Relaxed structures: CoSi2

In CoSi2, one Co atom in 8 was replaced by Ni or Zn. All runs used one cell of 24 atoms, in which the atoms and the lattice relaxed.

Ni substituting for Co in CoSi2 (Fm-3m), 1 in 8, relaxed in PBE (VASP):
{"group": "Fm-3m", "cell": {"a": 10.727}, "sites": [["Co", "4b", 0, 0, 0.5], ["Co", "24d", 0, 0.25, 0.25], ["Ni", "4a", 0, 0, 0], ["Si", "32f", 0.1248, 0.1248, 0.3752], ["Si", "32f", 0.1263, 0.1263, 0.1263]]}

Zn substituting for Co in CoSi2 (Fm-3m), 1 in 8, relaxed in PBE (VASP):
{"group": "Fm-3m", "cell": {"a": 10.808}, "sites": [["Co", "4b", 0, 0, 0.5], ["Co", "24d", 0, 0.25, 0.25], ["Si", "32f", 0.1236, 0.1236, 0.3764], ["Si", "32f", 0.132, 0.132, 0.132], ["Zn", "4a", 0, 0, 0]]}
